Relaxed structures: KNaTaNbO6

Biaxial strain was applied to KNaTaNbO6 in the (100) plane. Positive strain is tensile. Indices refer to the conventional cell of the ordered crystal (Pmmm). On the tetragonal axes of the simpler crystal in which Na and K aren't told apart, (100) is of the type {001}. The atoms and the rest of the lattice relaxed, so that the only stress is the imposed one.

KNaTaNbO6 (Pmmm), -0.8% biaxial strain in the (100) plane, relaxed in PBEsol (VASP):
{"group": "Pmmm", "cell": {"a": 3.977, "b": 5.565, "c": 5.567}, "sites": [["K", "1f", 0.5, 0.5, 0], ["Na", "1d", 0.5, 0, 0.5], ["Nb", "1a", 0, 0, 0], ["O", "1b", 0.5, 0, 0], ["O", "1h", 0.5, 0.5, 0.5], ["O", "4u", 0, 0.2477, 0.2517], ["Ta", "1g", 0, 0.5, 0.5]]}

KNaTaNbO6 (Pmmm), -1.6% biaxial strain in the (100) plane, relaxed in PBEsol (VASP):
{"group": "Pmmm", "cell": {"a": 3.989, "b": 5.52, "c": 5.522}, "sites": [["K", "1f", 0.5, 0.5, 0], ["Na", "1d", 0.5, 0, 0.5], ["Nb", "1a", 0, 0, 0], ["O", "1b", 0.5, 0, 0], ["O", "1h", 0.5, 0.5, 0.5], ["O", "4u", 0, 0.2476, 0.2517], ["Ta", "1g", 0, 0.5, 0.5]]}

KNaTaNbO6 (Pmmm), -2.4% biaxial strain in the (100) plane, relaxed in PBEsol (VASP):
{"group": "Pmmm", "cell": {"a": 4.001, "b": 5.475, "c": 5.477}, "sites": [["K", "1f", 0.5, 0.5, 0], ["Na", "1d", 0.5, 0, 0.5], ["Nb", "1a", 0, 0, 0], ["O", "1b", 0.5, 0, 0], ["O", "1h", 0.5, 0.5, 0.5], ["O", "4u", 0, 0.2475, 0.2516], ["Ta", "1g", 0, 0.5, 0.5]]}

KNaTaNbO6 (Pmmm), -2.4% biaxial strain in the (100) plane, other dimensions held, relaxed in PBEsol (VASP):
{"group": "Pmmm", "cell": {"a": 3.966, "b": 5.475, "c": 5.477}, "sites": [["K", "1f", 0.5, 0.5, 0], ["Na", "1d", 0.5, 0, 0.5], ["Nb", "1a", 0, 0, 0], ["O", "1b", 0.5, 0, 0], ["O", "1h", 0.5, 0.5, 0.5], ["O", "4u", 0, 0.2474, 0.2517], ["Ta", "1g", 0, 0.5, 0.5]]}
